Relaxed structures: CaRh3GaGe

In CaRh3GaGe, one Ga atom in 6 was replaced by Li or Cu. All runs used one cell of 36 atoms, in which the atoms and the lattice relaxed.

CaRh3GaGe (P-6m2), relaxed in r2SCAN+rVV10:
{"group": "P-6m2", "cell": {"a": 5.62, "c": 3.708}, "sites": [["Ca", "1a", 0, 0, 0], ["Ga", "1e", "2/3", "1/3", 0], ["Ge", "1c", "1/3", "2/3", 0], ["Rh", "3k", 0.0017, 0.5008, 0.5]]}

CaRh3GaGe (P-6m2), relaxed in HSE06:
{"group": "P-6m2", "cell": {"a": 5.686, "c": 3.66}, "sites": [["Ca", "1a", 0, 0, 0], ["Ga", "1e", "2/3", "1/3", 0], ["Ge", "1c", "1/3", "2/3", 0], ["Rh", "3k", 0.0032, 0.5016, 0.5]]}

CaRh3GaGe (P-6m2), relaxed in HSEsol:
{"group": "P-6m2", "cell": {"a": 5.63, "c": 3.637}, "sites": [["Ca", "1a", 0, 0, 0], ["Ga", "1e", "2/3", "1/3", 0], ["Ge", "1c", "1/3", "2/3", 0], ["Rh", "3k", 0.0028, 0.5014, 0.5]]}

Li substituting for Ga in CaRh3GaGe (P-6m2), 1 in 6, relaxed in r2SCAN:
{"group": "R32", "cell": {"a": 9.762, "c": 22.256}, "sites": [["Ca", "9d", 0, 0.3325, 0], ["Ca", "9e", 0, 0.3371, 0.5], ["Ga", "3a", 0, 0, 0], ["Ga", "6c", 0, 0, 0.1661], ["Ga", "6c", 0, 0, 0.3296], ["Ge", "9d", 0, 0.6659, 0], ["Ge", "9e", 0, 0.6827, 0.5], ["Li", "3b", 0, 0, 0.5], ["Rh", "18f", 0.0001, 0.836, 0.5863], ["Rh", "18f", 0.0013, 0.8308, 0.2479], ["Rh", "18f", 0.0014, 0.8321, 0.084]]}

Li substituting for Ga in CaRh3GaGe (P-6m2), 1 in 6, relaxed in PBEsol:
{"group": "R32", "cell": {"a": 9.665, "c": 22.339}, "sites": [["Ca", "9d", 0, 0.3357, 0], ["Ca", "9e", 0, 0.3324, 0.5], ["Ga", "3b", 0, 0, 0.5], ["Ga", "6c", 0, 0, 0.1696], ["Ga", "6c", 0, 0, 0.3339], ["Ge", "9d", 0, 0.6796, 0], ["Ge", "9e", 0, 0.6653, 0.5], ["Li", "3a", 0, 0, 0], ["Rh", "18f", 0.0001, 0.8359, 0.9144], ["Rh", "18f", 0.001, 0.832, 0.5838], ["Rh", "18f", 0.0011, 0.8314, 0.7483]]}

Li substituting for Ga in CaRh3GaGe (P-6m2), 1 in 6, relaxed in r2SCAN+rVV10:
{"group": "R32", "cell": {"a": 9.72, "c": 22.212}, "sites": [["Ca", "9d", 0, 0.3323, 0], ["Ca", "9e", 0, 0.3365, 0.5], ["Ga", "3a", 0, 0, 0], ["Ga", "6c", 0, 0, 0.166], ["Ga", "6c", 0, 0, 0.3298], ["Ge", "9d", 0, 0.6654, 0], ["Ge", "9e", 0, 0.6818, 0.5], ["Li", "3b", 0, 0, 0.5], ["Rh", "18f", 0, 0.836, 0.414], ["Rh", "18f", 0.0011, 0.831, 0.2479], ["Rh", "18f", 0.0011, 0.8319, 0.0839]]}

Li substituting for Ga in CaRh3GaGe (P-6m2), 1 in 6, relaxed in HSE06:
{"group": "R32", "cell": {"a": 9.838, "c": 21.904}, "sites": [["Ca", "9d", 0, 0.3348, 0], ["Ca", "9e", 0, 0.332, 0.5], ["Ga", "3b", 0, 0, 0.5], ["Ga", "6c", 0, 0, 0.1696], ["Ga", "6c", 0, 0, 0.3343], ["Ge", "9d", 0, 0.6789, 0], ["Ge", "9e", 0, 0.6642, 0.5], ["Li", "3a", 0, 0, 0], ["Rh", "18f", 0.0004, 0.8349, 0.9144], ["Rh", "18f", 0.0007, 0.8308, 0.5836], ["Rh", "18f", 0.0011, 0.831, 0.748]]}

Li substituting for Ga in CaRh3GaGe (P-6m2), 1 in 6, relaxed in HSEsol:
{"group": "R32", "cell": {"a": 9.738, "c": 21.772}, "sites": [["Ca", "9d", 0, 0.3319, 0], ["Ca", "9e", 0, 0.3347, 0.5], ["Ga", "3a", 0, 0, 0], ["Ga", "6c", 0, 0, 0.1657], ["Ga", "6c", 0, 0, 0.3305], ["Ge", "9d", 0, 0.664, 0], ["Ge", "9e", 0, 0.6787, 0.5], ["Li", "3b", 0, 0, 0.5], ["Rh", "18f", 0.0004, 0.8352, 0.4145], ["Rh", "18f", 0.0005, 0.8309, 0.0836], ["Rh", "18f", 0.001, 0.8312, 0.2481]]}

Cu substituting for Ga in CaRh3GaGe (P-6m2), 1 in 6, relaxed in r2SCAN:
{"group": "R32", "cell": {"a": 9.754, "c": 22.303}, "sites": [["Ca", "9d", 0, 0.3309, 0], ["Ca", "9e", 0, 0.3325, 0.5], ["Cu", "3a", 0, 0, 0], ["Ga", "3b", 0, 0, 0.5], ["Ga", "6c", 0, 0, 0.1689], ["Ga", "6c", 0, 0, 0.3339], ["Ge", "9d", 0, 0.6742, 0], ["Ge", "9e", 0, 0.6649, 0.5], ["Rh", "18f", 0.0003, 0.8348, 0.915], ["Rh", "18f", 0.0006, 0.832, 0.5835], ["Rh", "18f", 0.0007, 0.832, 0.7486]]}

Cu substituting for Ga in CaRh3GaGe (P-6m2), 1 in 6, relaxed in PBEsol:
{"group": "R32", "cell": {"a": 9.653, "c": 22.411}, "sites": [["Ca", "9d", 0, 0.3303, 0], ["Ca", "9e", 0, 0.3326, 0.5], ["Cu", "3a", 0, 0, 0], ["Ga", "3b", 0, 0, 0.5], ["Ga", "6c", 0, 0, 0.1686], ["Ga", "6c", 0, 0, 0.3339], ["Ge", "9d", 0, 0.673, 0], ["Ge", "9e", 0, 0.665, 0.5], ["Rh", "18f", 0.0003, 0.8349, 0.9153], ["Rh", "18f", 0.0005, 0.8322, 0.5835], ["Rh", "18f", 0.0006, 0.8322, 0.7488]]}

Cu substituting for Ga in CaRh3GaGe (P-6m2), 1 in 6, relaxed in r2SCAN+rVV10:
{"group": "R32", "cell": {"a": 9.712, "c": 22.26}, "sites": [["Ca", "9d", 0, 0.331, 0], ["Ca", "9e", 0, 0.3325, 0.5], ["Cu", "3a", 0, 0, 0], ["Ga", "3b", 0, 0, 0.5], ["Ga", "6c", 0, 0, 0.1689], ["Ga", "6c", 0, 0, 0.334], ["Ge", "9d", 0, 0.6741, 0], ["Ge", "9e", 0, 0.6648, 0.5], ["Rh", "18f", 0.0004, 0.8349, 0.915], ["Rh", "18f", 0.0005, 0.832, 0.5835], ["Rh", "18f", 0.0007, 0.8321, 0.7486]]}

Cu substituting for Ga in CaRh3GaGe (P-6m2), 1 in 6, relaxed in HSE06:
{"group": "R32", "cell": {"a": 9.828, "c": 21.984}, "sites": [["Ca", "9d", 0, 0.3328, 0], ["Ca", "9e", 0, 0.3314, 0.5], ["Cu", "3b", 0, 0, 0.5], ["Ga", "3a", 0, 0, 0], ["Ga", "6c", 0, 0, 0.1662], ["Ga", "6c", 0, 0, 0.3304], ["Ge", "9d", 0, 0.6659, 0], ["Ge", "9e", 0, 0.6764, 0.5], ["Rh", "18f", 0.0001, 0.8338, 0.586], ["Rh", "18f", 0.0006, 0.8309, 0.2483], ["Rh", "18f", 0.0008, 0.8316, 0.0838]]}

Cu substituting for Ga in CaRh3GaGe (P-6m2), 1 in 6, relaxed in HSEsol:
{"group": "R32", "cell": {"a": 9.728, "c": 21.846}, "sites": [["Ca", "9d", 0, 0.3327, 0], ["Ca", "9e", 0, 0.3313, 0.5], ["Cu", "3b", 0, 0, 0.5], ["Ga", "3a", 0, 0, 0], ["Ga", "6c", 0, 0, 0.1662], ["Ga", "6c", 0, 0, 0.3305], ["Ge", "9d", 0, 0.6657, 0], ["Ge", "9e", 0, 0.6761, 0.5], ["Rh", "18f", 0.0001, 0.8341, 0.5858], ["Rh", "18f", 0.0005, 0.8311, 0.2484], ["Rh", "18f", 0.0007, 0.8317, 0.0837]]}
